Monoclinic Mg2Be4P3N from first principles

Mg2Be4P3N was derived from MgBe2As2 (P-3m1) by replacing As by N, then replacing 75% of the N by P in an ordered pattern.

How was it computed?
VASP relaxed the cell in PBEsol, with PBE PAW potentials (Be, N, Mg, P), a 520 eV cutoff, Gaussian smearing of 0.1 eV. A copy was also relaxed with the machine-learned potential PET-OMAD-S.

Computing times, on virtual CPUs of a shared server
Method | k-points | One run
PBEsol (VASP) | 11×11×11 | 6.3 min on 2 CPUs
PET-OMAD-S | n/a | under 1 s on 1 CPU
One run is the wall time to compute the 10-atom cell from scratch, at fixed geometry with those k-points, plus any analysis of its bands, orbitals and charges, which differs between methods.

The formation energy's elemental references include orthorhombic P.

Where are the atoms?
data_Mg2Be4P3N
_symmetry_space_group_name_H-M 'Cm'
_symmetry_Int_Tables_number 8
_cell_length_a 13.128
_cell_length_b 3.507
_cell_length_c 5.986
_cell_angle_alpha 90
_cell_angle_beta 114.02
_cell_angle_gamma 90
loop_
_atom_site_label
_atom_site_fract_x
_atom_site_fract_y
_atom_site_fract_z
Be1 0.6822 0 0.0128
Be2 0.2058 0 0.528
Be3 0.3208 0 0.9348
Be4 0.8206 0 0.5273
Mg1 0.0086 0 0.0193
Mg2 0.4823 0 0.5125
P1 0.1285 0 0.787
P2 0.637 0 0.3179
P3 0.8623 0 0.1828
N1 0.3519 0 0.6776

What does the calculation predict?
Method | Band gap (eV) | Formation energy (eV/atom) | Volume per atom (Å³) | Harmonic-mean electron mass (m_e)
PBEsol | 0.55 | −0.508 | 12.59 | 0.533
PET-OMAD-S | n/a | −0.506 | 12.63 | n/a

In PBEsol the gap is direct in this ordered cell; the valence edge is mainly P p; the conduction edge is mainly N s, Be p and Be s.

What is known of its stability?
At 0 K, PET-OMAD-S finds almost no stiffness against one strain. Its PBEsol energy of mixing from MgBe2N2 and MgBe2P2 in the P-3m1 structure is +156 meV/atom.